Relaxed structures: Zn2SnSe4

In Zn2SnSe4, every Sn atom was replaced by V or Pb. Each began in the structure of Zn2SnSe4, and the atoms and the lattice relaxed within its symmetry.

Zn2SnSe4 (I-4), relaxed in PBEsol (VASP):
{"group": "I-4", "cell": {"a": 5.572, "c": 11.182}, "sites": [["Se", "8g", 0.2238, 0.2608, 0.1386], ["Sn", "2b", 0, 0, 0.5], ["Zn", "2a", 0, 0, 0], ["Zn", "2d", 0, 0.5, 0.75]]}

Zn2VSe4 (I-4), spin-polarized, relaxed in PBEsol (VASP):
{"group": "I-4", "cell": {"a": 5.494, "c": 10.753}, "sites": [["Se", "8g", 0.2237, 0.7426, 0.3706], ["V", "2b", 0, 0, 0.5], ["Zn", "2a", 0, 0, 0], ["Zn", "2d", 0, 0.5, 0.75]]}

Zn2PbSe4 (I-4), relaxed in PBEsol (VASP):
{"group": "I-4", "cell": {"a": 5.648, "c": 11.175}, "sites": [["Pb", "2b", 0, 0, 0.5], ["Se", "8g", 0.2164, 0.2518, 0.1425], ["Zn", "2a", 0, 0, 0], ["Zn", "2d", 0, 0.5, 0.75]]}

Zn2PbSe4 (I-4), held on the lattice of Zn2SnSe4, relaxed in r2SCAN (VASP):
{"group": "I-4", "cell": {"a": 5.626, "c": 11.349}, "sites": [["Pb", "2b", 0, 0, 0.5], ["Se", "8g", 0.2196, 0.2499, 0.14], ["Zn", "2a", 0, 0, 0], ["Zn", "2d", 0, 0.5, 0.75]]}

Zn2PbSe4 (I-4), held on the lattice of Zn2SnSe4, relaxed in PBEsol (VASP):
{"group": "I-4", "cell": {"a": 5.572, "c": 11.182}, "sites": [["Pb", "2b", 0, 0, 0.5], ["Se", "8g", 0.2127, 0.2546, 0.1435], ["Zn", "2a", 0, 0, 0], ["Zn", "2d", 0, 0.5, 0.75]]}
